Relaxed structures: Sr2CoTaO6

In Sr2CoTaO6, every Co atom was replaced by Mn or Ni. Each began in the structure of Sr2CoTaO6, and the atoms and the lattice relaxed within its symmetry.

Sr2CoTaO6 (Fm-3m), relaxed in r2SCAN (VASP):
{"group": "Fm-3m", "cell": {"a": 7.779}, "sites": [["Co", "4a", 0, 0, 0], ["O", "24e", 0, 0, 0.246], ["Sr", "8c", 0.25, 0.25, 0.25], ["Ta", "4b", 0, 0, 0.5]]}

Sr2CoTaO6 (Fm-3m), relaxed in PBEsol (VASP):
{"group": "Fm-3m", "cell": {"a": 7.733}, "sites": [["Co", "4a", 0, 0, 0], ["O", "24e", 0, 0, 0.2449], ["Sr", "8c", 0.25, 0.25, 0.25], ["Ta", "4b", 0, 0, 0.5]]}

Sr2CoTaO6 (Fm-3m), relaxed in LDA+U (GPAW):
{"group": "Fm-3m", "cell": {"a": 7.665}, "sites": [["Co", "4a", 0, 0, 0], ["O", "24e", 0, 0, 0.2454], ["Sr", "8c", 0.25, 0.25, 0.25], ["Ta", "4b", 0, 0, 0.5]]}

Sr2MnTaO6 (Fm-3m), spin-polarized, unstable to distortion according to a learned potential, relaxed in r2SCAN (VASP):
{"group": "Fm-3m", "cell": {"a": 7.943}, "sites": [["Mn", "4a", 0, 0, 0], ["O", "24e", 0, 0, 0.2511], ["Sr", "8c", 0.25, 0.25, 0.25], ["Ta", "4b", 0, 0, 0.5]]}

Sr2MnTaO6 (Fm-3m), spin-polarized, unstable to distortion according to a learned potential, relaxed in PBEsol (VASP) (doubtful):
{"group": "Fm-3m", "cell": {"a": 7.782}, "sites": [["Mn", "4a", 0, 0, 0], ["O", "24e", 0, 0, 0.2456], ["Sr", "8c", 0.25, 0.25, 0.25], ["Ta", "4b", 0, 0, 0.5]]}

Sr2MnTaO6 (Fm-3m), spin-polarized, unstable to distortion according to a learned potential, relaxed in LDA+U (GPAW):
{"group": "Fm-3m", "cell": {"a": 7.853}, "sites": [["Mn", "4a", 0, 0, 0], ["O", "24e", 0, 0, 0.2514], ["Sr", "8c", 0.25, 0.25, 0.25], ["Ta", "4b", 0, 0, 0.5]]}

Sr2NiTaO6 (Fm-3m), spin-polarized, unstable to distortion according to a learned potential, relaxed in PBEsol (VASP):
{"group": "Fm-3m", "cell": {"a": 7.798}, "sites": [["Ni", "4a", 0, 0, 0], ["O", "24e", 0, 0, 0.2475], ["Sr", "8c", 0.25, 0.25, 0.25], ["Ta", "4b", 0, 0, 0.5]]}

Sr2NiTaO6 (Fm-3m), spin-polarized, unstable to distortion according to a learned potential, relaxed in LDA+U (GPAW):
{"group": "Fm-3m", "cell": {"a": 7.742}, "sites": [["Ni", "4a", 0, 0, 0], ["O", "24e", 0, 0, 0.2485], ["Sr", "8c", 0.25, 0.25, 0.25], ["Ta", "4b", 0, 0, 0.5]]}
